Relaxed structures: GaSnN2

In GaSnN2 at 7.5 GPa, every N atom was replaced by B, C or S. Each began in the structure of GaSnN2, and the atoms and the lattice relaxed at 7.5 GPa within its symmetry.

GaSnN2 (R-3m), at 7.5 GPa, relaxed in PBE (VASP):
{"group": "R-3m", "cell": {"a": 3.206, "c": 15.817}, "sites": [["Ga", "3a", 0, 0, 0], ["N", "6c", 0, 0, 0.2589], ["Sn", "3b", 0, 0, 0.5]]}

GaSnN2 (R-3m), at 7.5 GPa, relaxed in LDA+SOC (our DFT code):
{"group": "R-3m", "cell": {"a": 3.141, "c": 15.539}, "sites": [["Ga", "3a", 0, 0, 0], ["N", "6c", 0, 0, 0.2595], ["Sn", "3b", 0, 0, 0.5]]}

GaSnN2 (R-3m), at 7.5 GPa, relaxed in LDA (SIESTA):
{"group": "R-3m", "cell": {"a": 3.163, "c": 15.649}, "sites": [["Ga", "3a", 0, 0, 0], ["N", "6c", 0, 0, 0.2601], ["Sn", "3b", 0, 0, 0.5]]}

GaSnB2 (R-3m), at 7.5 GPa, relaxed in PBE (VASP):
{"group": "R-3m", "cell": {"a": 3.358, "c": 15.883}, "sites": [["B", "6c", 0, 0, 0.2593], ["Ga", "3a", 0, 0, 0], ["Sn", "3b", 0, 0, 0.5]]}

GaSnB2 (R-3m), at 7.5 GPa, relaxed in LDA+SOC (our DFT code):
{"group": "R-3m", "cell": {"a": 3.297, "c": 15.601}, "sites": [["B", "6c", 0, 0, 0.2597], ["Ga", "3a", 0, 0, 0], ["Sn", "3b", 0, 0, 0.5]]}

GaSnB2 (R-3m), at 7.5 GPa, relaxed in LDA (SIESTA):
{"group": "R-3m", "cell": {"a": 3.308, "c": 15.662}, "sites": [["B", "6c", 0, 0, 0.2601], ["Ga", "3a", 0, 0, 0], ["Sn", "3b", 0, 0, 0.5]]}

GaSnC2 (R-3m), at 7.5 GPa, relaxed in PBE (VASP):
{"group": "R-3m", "cell": {"a": 3.224, "c": 15.602}, "sites": [["C", "6c", 0, 0, 0.2546], ["Ga", "3a", 0, 0, 0], ["Sn", "3b", 0, 0, 0.5]]}

GaSnC2 (R-3m), at 7.5 GPa, relaxed in LDA+SOC (our DFT code):
{"group": "R-3m", "cell": {"a": 3.164, "c": 15.306}, "sites": [["C", "6c", 0, 0, 0.2548], ["Ga", "3a", 0, 0, 0], ["Sn", "3b", 0, 0, 0.5]]}

GaSnC2 (R-3m), at 7.5 GPa, relaxed in LDA (SIESTA):
{"group": "R-3m", "cell": {"a": 3.186, "c": 15.419}, "sites": [["C", "6c", 0, 0, 0.2554], ["Ga", "3a", 0, 0, 0], ["Sn", "3b", 0, 0, 0.5]]}

GaSnS2 (R-3m), at 7.5 GPa, relaxed in PBE (VASP):
{"group": "R-3m", "cell": {"a": 3.75, "c": 19.149}, "sites": [["Ga", "3a", 0, 0, 0], ["S", "6c", 0, 0, 0.2584], ["Sn", "3b", 0, 0, 0.5]]}
